Relaxed structures: RbLiZnSe2

One point defect at a time was put into RbLiZnSe2: Zn-on-Li antisite; Zn vacancy. The perfect cell has 25 atoms. Its lattice was held, and the atoms relaxed.

RbLiZnSe2 (I-4m2), relaxed in r2SCAN+D3(BJ)-ATM:
{"group": "I-4m2", "cell": {"a": 4.12, "c": 14.033}, "sites": [["Li", "2c", 0, 0.5, 0.25], ["Rb", "2a", 0, 0, 0], ["Se", "4e", 0, 0, 0.352], ["Zn", "2d", 0, 0.5, 0.75]]}

A neutral Zn-on-Li antisite in RbLiZnSe2 (I-4m2), 25-atom cell, relaxed in r2SCAN:
{"group": "I-4", "cell": {"a": 9.276, "c": 14.162}, "sites": [["Li", "8g", 0.1038, 0.2015, 0.2543], ["Rb", "2a", 0, 0, 0], ["Rb", "8g", 0.101, 0.7022, 0.4998], ["Se", "4e", 0, 0, 0.3538], ["Se", "8g", 0.0932, 0.6999, 0.1473], ["Se", "8g", 0.097, 0.6962, 0.8491], ["Zn", "2c", 0, 0.5, 0.25], ["Zn", "2d", 0, 0.5, 0.75], ["Zn", "8g", 0.1037, 0.1894, 0.7503]]}

A neutral Zn-on-Li antisite in RbLiZnSe2 (I-4m2), 25-atom cell, relaxed in PBEsol:
{"group": "I-4", "cell": {"a": 9.188, "c": 13.961}, "sites": [["Li", "8g", 0.1037, 0.2017, 0.2545], ["Rb", "2a", 0, 0, 0], ["Rb", "8g", 0.1008, 0.7019, 0.4998], ["Se", "4e", 0, 0, 0.356], ["Se", "8g", 0.0933, 0.7005, 0.1453], ["Se", "8g", 0.0979, 0.6963, 0.8511], ["Zn", "2c", 0, 0.5, 0.25], ["Zn", "2d", 0, 0.5, 0.75], ["Zn", "8g", 0.103, 0.1897, 0.7505]]}

A neutral Zn-on-Li antisite in RbLiZnSe2 (I-4m2), 25-atom cell, relaxed in r2SCAN+D3(BJ)-ATM:
{"group": "I-4", "cell": {"a": 9.213, "c": 14.033}, "sites": [["Li", "8g", 0.1036, 0.2015, 0.2543], ["Rb", "2a", 0, 0, 0], ["Rb", "8g", 0.1012, 0.7022, 0.4998], ["Se", "4e", 0, 0, 0.355], ["Se", "8g", 0.0934, 0.6998, 0.1461], ["Se", "8g", 0.0973, 0.6966, 0.8504], ["Zn", "2c", 0, 0.5, 0.25], ["Zn", "2d", 0, 0.5, 0.75], ["Zn", "8g", 0.1037, 0.1895, 0.7503]]}

A neutral Zn vacancy in RbLiZnSe2 (I-4m2), 25-atom cell, spin-polarized, relaxed in r2SCAN:
{"group": "I-4", "cell": {"a": 9.276, "c": 14.162}, "sites": [["Li", "2b", 0, 0, 0.5], ["Li", "8g", 0.0944, 0.7198, 0.9989], ["Rb", "2d", 0, 0.5, 0.75], ["Rb", "8g", 0.0948, 0.195, 0.2452], ["Se", "4f", 0, 0.5, 0.0965], ["Se", "8g", 0.1106, 0.2187, 0.8899], ["Se", "8g", 0.1122, 0.1957, 0.599], ["Zn", "8g", 0.0915, 0.6977, 0.5078]]}

A neutral Zn vacancy in RbLiZnSe2 (I-4m2), 25-atom cell, spin-polarized, relaxed in PBEsol (doubtful):
{"group": "I-4", "cell": {"a": 9.188, "c": 13.961}, "sites": [["Li", "2b", 0, 0, 0.5], ["Li", "8g", 0.0941, 0.7202, 0.9989], ["Rb", "2d", 0, 0.5, 0.75], ["Rb", "8g", 0.0953, 0.1952, 0.2452], ["Se", "4f", 0, 0.5, 0.0975], ["Se", "8g", 0.1104, 0.2176, 0.8875], ["Se", "8g", 0.1129, 0.1955, 0.6008], ["Zn", "8g", 0.0917, 0.6978, 0.5085]]}

A neutral Zn vacancy in RbLiZnSe2 (I-4m2), 25-atom cell, spin-polarized, relaxed in r2SCAN+D3(BJ)-ATM:
{"group": "I-4", "cell": {"a": 9.213, "c": 14.033}, "sites": [["Li", "2b", 0, 0, 0.5], ["Li", "8g", 0.0947, 0.7185, 0.999], ["Rb", "2d", 0, 0.5, 0.75], ["Rb", "8g", 0.095, 0.1952, 0.2454], ["Se", "4f", 0, 0.5, 0.0981], ["Se", "8g", 0.1092, 0.2163, 0.8898], ["Se", "8g", 0.1109, 0.1962, 0.6003], ["Zn", "8g", 0.0929, 0.6976, 0.5073]]}
